Relaxed structures: Au4Ag3Bi

In Au4Ag3Bi, one Au atom in 16 (site 1 of 2) was replaced by Li or Cd. All runs used one cell of 32 atoms, in which the atoms and the lattice relaxed.

Au4Ag3Bi (Pmma), relaxed in r2SCAN:
{"group": "Pmma", "cell": {"a": 9.532, "b": 6.263, "c": 5.084}, "sites": [["Ag", "2a", 0, 0, 0], ["Ag", "2e", 0.25, 0, 0.3397], ["Ag", "2f", 0.25, 0.5, 0.3833], ["Au", "4h", 0, 0.2335, 0.5], ["Au", "4k", 0.25, 0.2305, 0.8438], ["Bi", "2b", 0, 0.5, 0]]}

Au4Ag3Bi (Pmma), relaxed in PBEsol:
{"group": "Pmma", "cell": {"a": 9.495, "b": 6.108, "c": 5.043}, "sites": [["Ag", "2a", 0, 0, 0], ["Ag", "2e", 0.25, 0, 0.3382], ["Ag", "2f", 0.25, 0.5, 0.3758], ["Au", "4h", 0, 0.2353, 0.5], ["Au", "4k", 0.25, 0.2334, 0.8417], ["Bi", "2b", 0, 0.5, 0]]}

Au4Ag3Bi (Pmma), relaxed in HSE06:
{"group": "Pmma", "cell": {"a": 9.643, "b": 6.183, "c": 5.11}, "sites": [["Ag", "2a", 0, 0, 0], ["Ag", "2e", 0.25, 0, 0.3436], ["Ag", "2f", 0.25, 0.5, 0.3761], ["Au", "4h", 0, 0.2358, 0.5], ["Au", "4k", 0.25, 0.2339, 0.8451], ["Bi", "2b", 0, 0.5, 0]]}

Au4Ag3Bi (Pmma), relaxed in HSE12s:
{"group": "Pmma", "cell": {"a": 9.666, "b": 6.176, "c": 5.121}, "sites": [["Ag", "2a", 0, 0, 0], ["Ag", "2e", 0.25, 0, 0.3446], ["Ag", "2f", 0.25, 0.5, 0.3748], ["Au", "4h", 0, 0.2361, 0.5], ["Au", "4k", 0.25, 0.2344, 0.8456], ["Bi", "2b", 0, 0.5, 0]]}

Li substituting for Au (site 1 of 2) in Au4Ag3Bi (Pmma), 1 in 16, relaxed in r2SCAN:
32
Lattice="-0.021 6.2445 5.0662 -0.021 -6.2445 5.0662 9.5507 0 -0.0396" pbc="T T T"
Ag 7.157 0.021 1.685
Au -0.011 -1.424 2.533
Au 4.765 -1.395 2.513
Li 4.765 1.399 2.513
Au -0.011 1.501 2.533
Ag 2.377 -3.13 3.094
Ag 2.373 3.131 3.167
Ag 2.373 0.021 3.342
Au 7.137 -4.854 4.242
Au 7.134 -1.38 4.22
Au 7.092 1.496 4.201
Au 7.149 4.749 4.253
Bi 4.76 -3.157 5.027
Bi 9.499 -3.093 4.983
Ag 4.748 -0.019 5.039
Ag 9.514 0.021 5.025
Ag -0.006 -6.224 5.067
Bi 4.748 3.088 5.065
Bi 0.01 3.151 5.109
Ag 4.761 6.226 5.054
Au 2.359 -1.496 5.84
Au 2.416 -4.749 5.892
Au 2.372 1.39 5.851
Au 2.375 4.864 5.873
Ag 7.121 -0.002 6.755
Ag 7.136 -3.113 6.926
Ag 7.132 3.115 6.998
Au -0.032 -1.458 7.599
Au 4.744 -1.537 7.579
Au -0.032 1.44 7.599
Au 4.744 1.419 7.579
Ag 2.366 -0.002 8.404

Li substituting for Au (site 1 of 2) in Au4Ag3Bi (Pmma), 1 in 16, relaxed in PBEsol:
32
Lattice="-0.0153 6.0979 5.023 -0.0153 -6.0979 5.023 9.5071 0 -0.0286" pbc="T T T"
Ag 4.758 -0.006 0.003
Ag 7.12 0.018 1.677
Au -0.008 -1.401 2.511
Au 4.746 -1.41 2.497
Li 4.746 1.358 2.497
Au -0.008 1.471 2.511
Ag 2.366 -3.051 3.109
Ag 2.373 3.054 3.164
Ag 2.371 0.018 3.317
Au 7.112 -4.715 4.207
Au 7.104 -1.371 4.191
Au 7.084 1.47 4.18
Au 7.115 4.632 4.214
Ag -0.005 -6.088 5.023
Bi 4.747 -3.071 5
Bi 9.468 -3.03 4.959
Ag 4.733 -0.006 4.992
Ag 9.482 0.01 4.994
Bi 4.729 3.027 5.018
Bi 0.009 3.067 5.058
Au 2.393 -4.628 5.837
Au 2.361 -1.466 5.803
Au 2.364 1.383 5.81
Au 2.372 4.727 5.826
Ag 7.098 0.001 6.701
Ag 7.104 -3.044 6.853
Ag 7.111 3.046 6.908
Au 4.731 -1.481 7.52
Au -0.023 -1.441 7.534
Au -0.023 1.416 7.534
Au 4.731 1.413 7.52
Ag 2.363 0.001 8.339

Li substituting for Au (site 1 of 2) in Au4Ag3Bi (Pmma), 1 in 16, relaxed in HSE06:
32
Lattice="-0.0228 6.1838 5.0832 -0.0228 -6.1838 5.0832 9.6549 0 -0.0426" pbc="T T T"
Ag 4.832 -0.012 -0.007
Ag 7.23 0.025 1.714
Au -0.011 -1.404 2.542
Au 4.816 -1.43 2.52
Li 4.816 1.397 2.52
Au -0.011 1.511 2.542
Ag 2.39 -3.099 3.128
Ag 2.406 3.095 3.208
Ag 2.403 0.025 3.326
Au 7.207 -1.362 4.24
Au 7.187 1.519 4.248
Au 7.209 -4.802 4.265
Au 7.221 4.67 4.276
Bi 4.821 -3.115 5.034
Bi 9.588 -3.063 4.985
Ag 4.8 -0.012 5.047
Ag 9.624 0.016 5.042
Ag -0.014 -6.168 5.082
Bi 0.021 3.121 5.139
Bi 4.788 3.069 5.09
Au 2.388 -1.514 5.848
Au 2.422 -4.665 5.876
Au 2.4 1.382 5.859
Au 2.402 4.822 5.884
Ag 7.198 -0.01 6.803
Ag 7.203 -3.089 6.916
Ag 7.219 3.085 6.996
Au -0.034 -1.477 7.625
Au 4.793 -1.528 7.604
Au -0.034 1.421 7.625
Au 4.793 1.418 7.604
Ag 2.388 -0.01 8.404

Li substituting for Au (site 1 of 2) in Au4Ag3Bi (Pmma), 1 in 16, relaxed in HSE12s:
32
Lattice="-0.0246 6.1849 5.0945 -0.0246 -6.1849 5.0945 9.6684 0 -0.0461" pbc="T T T"
Ag 4.839 -0.014 -0.009
Ag 7.241 0.021 1.719
Au -0.012 -1.416 2.547
Au 4.822 -1.438 2.524
Li 4.822 1.397 2.524
Au -0.012 1.504 2.547
Ag 2.393 -3.1 3.144
Ag 2.406 3.097 3.213
Ag 2.403 0.021 3.33
Au 7.215 -1.375 4.248
Au 7.216 -4.79 4.276
Au 7.196 1.51 4.255
Au 7.231 4.68 4.281
Bi 9.604 -3.062 5.002
Ag 9.635 0.017 5.049
Ag -0.016 -6.168 5.094
Bi 4.821 -3.118 5.051
Ag 4.805 -0.014 5.058
Bi 0.015 3.123 5.141
Bi 4.798 3.067 5.092
Au 2.423 -4.675 5.888
Au 2.388 -1.505 5.862
Au 2.404 1.395 5.867
Au 2.404 4.81 5.895
Ag 7.207 -0.007 6.819
Ag 7.213 -3.088 6.93
Ag 7.226 3.085 6.999
Au -0.037 -1.47 7.642
Au 4.797 -1.522 7.619
Au -0.037 1.432 7.642
Au 4.797 1.424 7.619
Ag 2.388 -0.007 8.419

Cd substituting for Au (site 1 of 2) in Au4Ag3Bi (Pmma), 1 in 16, relaxed in r2SCAN:
32
Lattice="-0.0191 6.3046 5.132 -0.0191 -6.3046 5.132 9.4896 0 -0.0358" pbc="T T T"
Au 2.366 -1.167 0.963
Ag 7.138 0.15 1.631
Au 4.735 -1.277 2.548
Cd 4.735 1.583 2.548
Au -0.01 -1.298 2.566
Au -0.01 1.62 2.566
Ag 2.34 -3.144 3.124
Ag 2.355 3.138 3.143
Ag 2.332 0.15 3.465
Au 7.109 -5.104 4.132
Au 7.104 -1.167 4.133
Au 7.074 1.679 4.443
Au 7.103 4.638 4.414
Bi 4.932 -3.131 4.865
Bi 9.288 -3.14 4.918
Ag -0.005 -6.293 5.122
Ag 4.714 -0.018 5.142
Ag 9.457 0.011 5.106
Bi 0.164 3.165 5.311
Bi 4.519 3.173 5.363
Au 2.377 -4.626 5.786
Au 2.348 -1.667 5.815
Au 2.343 1.201 6.096
Ag 7.088 -0.183 6.8
Ag 7.096 -3.167 7.085
Ag 7.112 3.161 7.104
Au 4.716 -1.664 7.68
Au -0.029 -1.617 7.698
Au -0.029 1.305 7.698
Au 4.716 1.279 7.68
Ag 2.344 -0.183 8.56
Ag 4.718 -0.018 10.218

Cd substituting for Au (site 1 of 2) in Au4Ag3Bi (Pmma), 1 in 16, relaxed in PBEsol:
32
Lattice="-0.0113 6.1986 5.0771 -0.0113 -6.1986 5.0771 9.399 0 -0.0213" pbc="T T T"
Ag 7.069 0.11 1.635
Au -0.006 -1.317 2.539
Au 4.694 -1.309 2.528
Cd 4.694 1.526 2.528
Au -0.006 1.572 2.539
Ag 2.33 -3.095 3.094
Ag 2.341 3.085 3.146
Ag 2.319 0.11 3.421
Au 7.045 -4.983 4.129
Au 7.043 -1.183 4.126
Au 7.04 4.576 4.343
Au 7.028 1.637 4.375
Bi 4.852 -3.074 4.868
Bi 9.237 -3.089 4.915
Ag 4.682 -0.009 5.09
Ag 9.378 0.007 5.066
Bi 0.14 3.11 5.218
Bi 4.525 3.124 5.265
Au 2.348 -4.562 5.758
Au 2.336 -1.623 5.789
Au 2.332 1.216 6.004
Au 2.334 5.015 6.007
Ag 7.032 -0.138 6.747
Ag 7.036 -3.113 6.987
Ag 7.047 3.103 7.039
Au -0.017 -1.569 7.616
Au 4.683 -1.608 7.605
Au -0.017 1.323 7.616
Au 4.683 1.301 7.605
Ag 2.334 -0.138 8.463
Ag -0.012 0.007 10.144
Ag 4.683 -0.009 10.12

Cd substituting for Au (site 1 of 2) in Au4Ag3Bi (Pmma), 1 in 16, relaxed in HSE06:
32
Lattice="-0.0143 6.2754 5.1152 -0.0143 -6.2754 5.1152 9.5923 0 -0.0265" pbc="T T T"
Ag 7.216 0.087 1.695
Au 4.789 -1.314 2.544
Cd 4.789 1.562 2.544
Au -0.007 -1.337 2.558
Au -0.007 1.601 2.558
Ag 2.375 -3.139 3.106
Ag 2.379 3.138 3.232
Ag 2.362 0.087 3.394
Au 7.186 -5.01 4.219
Au 7.187 -1.242 4.215
Au 7.169 1.64 4.369
Au 7.183 4.643 4.355
Bi 4.916 -3.114 4.885
Bi 9.463 -3.129 4.938
Ag 4.776 -0.015 5.129
Ag 9.57 0.007 5.096
Bi 0.1 3.146 5.266
Bi 4.648 3.162 5.319
Au 2.395 -4.635 5.835
Au 2.381 -1.633 5.849
Au 2.378 1.265 5.985
Au 2.377 5.034 5.989
Ag 7.174 -0.107 6.837
Ag 7.185 -3.138 6.972
Ag 7.189 3.136 7.098
Au -0.021 -1.59 7.673
Au 4.775 -1.639 7.66
Au -0.021 1.339 7.673
Au 4.775 1.311 7.66
Ag 2.376 -0.107 8.482
Ag -0.02 0.007 10.223
Ag 4.774 -0.015 10.19

Cd substituting for Au (site 1 of 2) in Au4Ag3Bi (Pmma), 1 in 16, relaxed in HSE12s:
32
Lattice="-0.0151 6.2769 5.1197 -0.0151 -6.2769 5.1197 9.613 0 -0.0279" pbc="T T T"
Ag 7.232 0.077 1.706
Au 4.799 -1.323 2.546
Cd 4.799 1.557 2.546
Au -0.008 -1.353 2.56
Au -0.008 1.593 2.56
Ag 2.38 -3.141 3.115
Ag 2.381 3.141 3.243
Ag 2.366 0.077 3.386
Au 7.201 -4.993 4.236
Au 7.202 -1.263 4.232
Au 7.184 1.627 4.36
Au 7.198 4.655 4.351
Bi 4.914 -3.115 4.899
Bi 9.495 -3.131 4.953
Ag 4.785 -0.016 5.135
Ag 9.59 0.006 5.098
Bi 0.088 3.146 5.258
Bi 4.669 3.162 5.312
Au 2.399 -4.65 5.851
Au 2.385 -1.622 5.861
Au 2.382 1.284 5.975
Au 2.381 5.014 5.979
Ag 7.188 -0.094 6.851
Ag 7.201 -3.136 6.968
Ag 7.202 3.136 7.096
Au -0.023 -1.581 7.679
Au 4.784 -1.632 7.666
Au 4.784 1.323 7.666
Au -0.023 1.353 7.679
Ag 2.379 -0.094 8.48
Ag -0.022 0.006 10.233
Ag 4.782 -0.016 10.196
